Relaxed structures: CdHg3ZnSe5

In CdHg3ZnSe5, every Zn atom was replaced by Be, Mg or Pb. Each began in the structure of CdHg3ZnSe5, and the atoms and the lattice relaxed within its symmetry.

CdHg3ZnSe5 (Imm2), relaxed in PBEsol (VASP):
{"group": "Imm2", "cell": {"a": 4.256, "b": 4.256, "c": 30.291}, "sites": [["Cd", "2b", 0, 0.5, 0.498], ["Hg", "2b", 0, 0.5, 0.1014], ["Hg", "2b", 0, 0.5, 0.7057], ["Hg", "2b", 0, 0.5, 0.8947], ["Se", "2a", 0, 0, 0.0491], ["Se", "2a", 0, 0, 0.2581], ["Se", "2a", 0, 0, 0.4469], ["Se", "2a", 0, 0, 0.6535], ["Se", "2a", 0, 0, 0.8423], ["Zn", "2b", 0, 0.5, 0.3002]]}

CdHg3BeSe5 (Imm2), relaxed in PBEsol (VASP):
{"group": "Imm2", "cell": {"a": 4.139, "b": 4.141, "c": 30.432}, "sites": [["Be", "2a", 0, 0, 0.3002], ["Cd", "2a", 0, 0, 0.4963], ["Hg", "2a", 0, 0, 0.103], ["Hg", "2a", 0, 0, 0.7108], ["Hg", "2a", 0, 0, 0.8896], ["Se", "2b", 0, 0.5, 0.0491], ["Se", "2b", 0, 0.5, 0.2652], ["Se", "2b", 0, 0.5, 0.4436], ["Se", "2b", 0, 0.5, 0.6569], ["Se", "2b", 0, 0.5, 0.8353]]}

CdHg3MgSe5 (Imm2), relaxed in r2SCAN (VASP):
{"group": "Imm2", "cell": {"a": 4.351, "b": 4.351, "c": 30.418}, "sites": [["Cd", "2b", 0, 0.5, 0.5011], ["Hg", "2b", 0, 0.5, 0.1027], ["Hg", "2b", 0, 0.5, 0.2969], ["Hg", "2b", 0, 0.5, 0.8995], ["Mg", "2b", 0, 0.5, 0.6998], ["Se", "2a", 0, 0, 0.0513], ["Se", "2a", 0, 0, 0.2452], ["Se", "2a", 0, 0, 0.4509], ["Se", "2a", 0, 0, 0.6543], ["Se", "2a", 0, 0, 0.8482]]}

CdHg3PbSe5 (Imm2), unstable to distortion according to a learned potential, relaxed in PBEsol (VASP):
{"group": "Imm2", "cell": {"a": 4.405, "b": 4.406, "c": 31.581}, "sites": [["Cd", "2a", 0, 0, 0.5026], ["Hg", "2a", 0, 0, 0.0968], ["Hg", "2a", 0, 0, 0.6919], ["Hg", "2a", 0, 0, 0.9085], ["Pb", "2a", 0, 0, 0.3002], ["Se", "2b", 0, 0.5, 0.0492], ["Se", "2b", 0, 0.5, 0.2394], ["Se", "2b", 0, 0.5, 0.4561], ["Se", "2b", 0, 0.5, 0.6443], ["Se", "2b", 0, 0.5, 0.861]]}
